Trigonal Ge3Bi2S6 from first principles

The starting structure is a calculated one from the Alexandria database (agm002182902).

Our DFT code relaxed the cell in r2SCAN+rVV10, with our DFT code's soft PAW datasets, plane waves to 500 eV, Gaussian smearing of 0.1 eV. That geometry also served for the hybrid HISS (our DFT code). A copy was also relaxed with rVV10 (our DFT code).

Computing times, on virtual CPUs of a shared AMD EPYC server
Method | k-points | One run
r2SCAN+rVV10 (our DFT code) | 9×9×9 | 1.9 min on 2 CPUs
rVV10 (our DFT code) | 9×9×9 | 2.3 min on 1 CPU
r2SCAN (our DFT code) | 9×9×9 | 2.2 min on 1 CPU
HSE06 (our DFT code) | 9×9×9 | 5.6 min on 16 CPUs
HISS (our DFT code) | 9×9×9 | 82 s on 16 CPUs
One run is the wall time to compute the 11-atom cell from scratch, at fixed geometry with those k-points, plus any analysis of its bands, orbitals and charges, which differs between methods.

The formation energy's elemental references include the S8 molecule. HISS tends to make a metal's bands too wide and its moments too large, so a GGA is often nearer to measurement. HISS is a doubly range-separated hybrid on PBE, with exact exchange only at middle range. The density of states is a broadened average over interpolated bands, and can be 20% or more from the value at the Fermi level itself.

The crystal is trigonal, R3m (No. 160, hexagonal axes), with a = 3.811 Å, c = 60.343 Å. Its sites are S 3a (0, 0, 0.0834), 3a (0, 0, 0.1862), 3a (0, 0, 0.3606), 3a (0, 0, 0.6352), 3a (0, 0, 0.8066), 3a (0, 0, 0.9094); Ge 3a (0, 0, 0.4538), 3a (0, 0, 0.5388), 3a (0, 0, 0.7301); Bi 3a (0, 0, 0.0005), 3a (0, 0, 0.2690).

Formation energy (eV/atom): r2SCAN+rVV10 gives −0.303, rVV10 gives −0.386
Volume per atom (Å³): r2SCAN+rVV10 gives 22.99, rVV10 gives 24.26
Bulk modulus (GPa): rVV10 gives 34
Density of states within 0.4 eV of E_F (states/eV per atom): r2SCAN+rVV10 gives 0.17, rVV10 gives 0.22, HISS gives 0.13
Shear modulus (GPa): rVV10 gives 16

It has no band gap in r2SCAN+rVV10, and the states at the Fermi level are mainly S p and Bi p. It has none in HSE06 or HISS either. Local-orbital LDA in the program CP2K disagrees on the volume per atom, giving 20.94 Å³.

At 0 K, r2SCAN+rVV10 finds no imaginary vibration at the zone centre.